Monoclinic HfZr3C2Si2 from first principles

HfZr3C2Si2 was built from Ti2CSi (Pmc21; itself made from TiSi by substitution) by replacing Ti by Zr, then replacing 25% of the Zr by Hf in an ordered pattern.

How was it computed?
Structure relaxed by r2SCAN in our DFT code. Relaxed separately: PBEsol (our DFT code) and the machine-learned potential MACE-MPA-0.

Computing times, on virtual CPUs of a shared Intel Xeon (Granite Rapids) server
Method | k-points | One run
r2SCAN (our DFT code) | 12×8×6 | 2 min on 4 CPUs
r2SCAN (VASP) | 12×8×6 | not given
PBEsol (our DFT code) | 12×8×6 | 2.5 min on 2 CPUs
r2SCAN+D3(BJ) (our DFT code) | 12×8×6 | 5.3 min on 1 CPU
MACE-MPA-0 | n/a | under 1 s on 1 CPU
One run is the wall time to compute the 8-atom cell from scratch, at fixed geometry with those k-points, plus any analysis of its bands, orbitals and charges, which differs between methods.

The density of states is a broadened average over interpolated bands, and can be 20% or more from the value at the Fermi level itself. The formation energy's elemental references include diamond-cubic C.

What does the calculation predict?
Property | Method and value
Formation energy (eV/atom) | r2SCAN gives −0.494, PBEsol gives −0.518, MACE-MPA-0 gives −0.399
Volume per atom (Å³) | r2SCAN gives 14.52, PBEsol gives 14.20, MACE-MPA-0 gives 14.57
Bulk modulus (GPa) | MACE-MPA-0 gives 152
Density of states within 0.4 eV of E_F (states/eV per atom) | r2SCAN gives 0.27, PBEsol gives 0.30

It has no band gap in r2SCAN.

What is known of its stability?
At 0 K, MACE-MPA-0 finds no imaginary vibration in a supercell of 32 atoms.

Where are the atoms?
The crystal is monoclinic (Pm). Its primitive cell in JSON:
{"lattice_angstrom": [[3.4074, 0.0, 0.0], [0.0, 5.0493, -0.0014], [0.0, -0.0018, 6.7515]], "species": ["C", "C", "Si", "Si", "Hf", "Zr", "Zr", "Zr"], "fractional": [[0.0, 0.6188, 0.5438], [0.0, 0.3755, 0.0401], [0.5, 0.8659, 0.4654], [0.5, 0.1366, 0.9633], [0.0, 0.1449, 0.6709], [0.5, 0.3757, 0.3236], [0.5, 0.6254, 0.8218], [0.0, 0.8572, 0.1711]]}